Relaxed structures: Ba2Ag2CoO2Se2

Films of Ba2Ag2CoO2Se2 with (100) faces were cut to different thicknesses. Each has the bulk's composition, and bare surfaces. The in-plane lattice was held at the bulk's, and all atoms relaxed.

Ba2Ag2CoO2Se2 (I4/mmm), spin-polarized, relaxed in PBEsol:
{"group": "I4/mmm", "cell": {"a": 4.029, "c": 21.058}, "sites": [["Ag", "4d", 0, 0.5, 0.25], ["Ba", "4e", 0, 0, 0.412], ["Co", "2a", 0, 0, 0], ["O", "4c", 0, 0.5, 0], ["Se", "4e", 0, 0, 0.163]]}

Ba2Ag2CoO2Se2 (I4/mmm), spin-polarized, relaxed in r2SCAN (doubtful):
{"group": "I4/mmm", "cell": {"a": 4.205, "c": 20.303}, "sites": [["Ag", "4d", 0, 0.5, 0.25], ["Ba", "4e", 0, 0, 0.4134], ["Co", "2a", 0, 0, 0], ["O", "4c", 0, 0.5, 0], ["Se", "4e", 0, 0, 0.1616]]}

The (100) surface of Ba2Ag2CoO2Se2 (I4/mmm), 4.0 Å film, spin-polarized, relaxed in PBEsol:
18
Lattice="21.0583 0 0 0 4.0293 0 0 0 15.0147" pbc="T T F"
O 0 0 5.113
Ba 1.728 2.015 5.396
Ba 19.33 2.015 5.396
Co 0 0 7.169
O 0 2.015 7.175
Ag 6.15 0 7.418
Ag 14.909 0 7.418
Se 7.651 2.015 7.406
Se 13.407 2.015 7.406
Se 2.878 0 7.608
Se 18.18 0 7.608
Ag 4.379 2.015 7.597
Ag 16.679 2.015 7.597
O 10.529 0 7.839
Co 10.529 2.015 7.846
Ba 8.801 0 9.619
Ba 12.257 0 9.619
O 10.529 2.015 9.902

The (100) surface of Ba2Ag2CoO2Se2 (I4/mmm), 4.0 Å film, spin-polarized, relaxed in r2SCAN:
18
Lattice="20.7996 0 0 0 4.1762 0 0 0 15.0147" pbc="T T F"
O 0 0 5.143
Ba 1.774 2.088 5.408
Ba 19.025 2.088 5.408
Co 0 0 7.114
O 0 2.088 7.108
Ag 6.015 0 7.224
Ag 14.785 0 7.224
Se 2.951 0 7.512
Se 17.849 0 7.512
Se 7.449 2.088 7.503
Se 13.351 2.088 7.503
Ag 4.385 2.088 7.791
Ag 16.415 2.088 7.791
O 10.4 0 7.906
Co 10.4 2.088 7.901
Ba 8.625 0 9.607
Ba 12.174 0 9.607
O 10.4 2.088 9.872

The (100) surface of Ba2Ag2CoO2Se2 (I4/mmm), 6.0 Å film, spin-polarized, relaxed in PBEsol:
27
Lattice="21.0583 0 0 0 4.0293 0 0 0 17.0293" pbc="T T F"
Se 6.311 2.015 6.053
Se 14.748 2.015 6.053
O 0 0 6.454
Ba 1.727 2.015 6.502
Ba 19.332 2.015 6.502
O 10.529 0 6.601
Co 10.529 2.015 6.68
Ag 4.941 0 6.796
Ag 16.118 0 6.796
Co 0 0 8.515
Se 2.95 0 8.515
Ba 8.667 0 8.515
Ba 12.391 0 8.515
Se 18.108 0 8.515
O 0 2.015 8.515
Ag 5.918 2.015 8.515
O 10.529 2.015 8.515
Ag 15.14 2.015 8.515
Ag 4.941 0 10.234
Ag 16.118 0 10.234
Co 10.529 2.015 10.349
O 10.529 0 10.428
Ba 1.727 2.015 10.527
Ba 19.332 2.015 10.527
O 0 0 10.575
Se 6.311 2.015 10.977
Se 14.748 2.015 10.977

The (100) surface of Ba2Ag2CoO2Se2 (I4/mmm), 6.0 Å film, spin-polarized, relaxed in r2SCAN:
27
Lattice="20.7996 0 0 0 4.1762 0 0 0 17.0293" pbc="T T F"
Se 6.29 2.088 6.036
Se 14.51 2.088 6.036
O 0 0 6.429
Ba 1.745 2.088 6.481
Ba 19.054 2.088 6.481
O 10.4 0 6.61
Co 10.4 2.088 6.62
Ag 4.984 0 6.755
Ag 15.815 0 6.755
Co 0 0 8.515
Se 2.945 0 8.515
Ba 8.564 0 8.515
Ba 12.236 0 8.515
Se 17.854 0 8.515
O 0 2.088 8.515
Ag 5.808 2.088 8.515
O 10.4 2.088 8.515
Ag 14.991 2.088 8.515
Ag 4.984 0 10.274
Ag 15.815 0 10.274
O 10.4 0 10.419
Co 10.4 2.088 10.409
Ba 1.745 2.088 10.548
Ba 19.054 2.088 10.548
O 0 0 10.6
Se 6.29 2.088 10.994
Se 14.51 2.088 10.994

The (100) surface of Ba2Ag2CoO2Se2 (I4/mmm), 8.1 Å film, spin-polarized, relaxed in PBEsol:
36
Lattice="21.0583 0 0 0 4.0293 0 0 0 19.044" pbc="T T F"
Se 6.731 2.015 6.135
Se 14.327 2.015 6.135
O 10.529 0 6.49
Ag 5.281 0 6.635
Ag 15.778 0 6.635
Co 10.529 2.015 6.641
O 0 0 6.828
Ba 1.753 2.015 6.827
Ba 19.305 2.015 6.827
Ba 8.567 0 8.164
Ba 12.492 0 8.164
Ag 5.394 2.015 8.523
O 10.529 2.015 8.483
Ag 15.665 2.015 8.523
Se 3.384 0 8.553
Se 17.674 0 8.553
O 0 2.015 8.69
Co 0 0 8.751
Co 10.529 2.015 10.293
O 10.529 0 10.354
Ag 5.135 0 10.521
Ag 15.923 0 10.521
Se 7.145 2.015 10.491
Se 13.913 2.015 10.491
O 0 0 10.561
Ba 1.963 2.015 10.88
Ba 19.096 2.015 10.88
Ba 8.776 0 12.217
Ba 12.282 0 12.217
O 10.529 2.015 12.216
Co 0 0 12.403
Ag 5.249 2.015 12.409
Ag 15.81 2.015 12.409
O 0 2.015 12.554
Se 3.798 0 12.909
Se 17.26 0 12.909
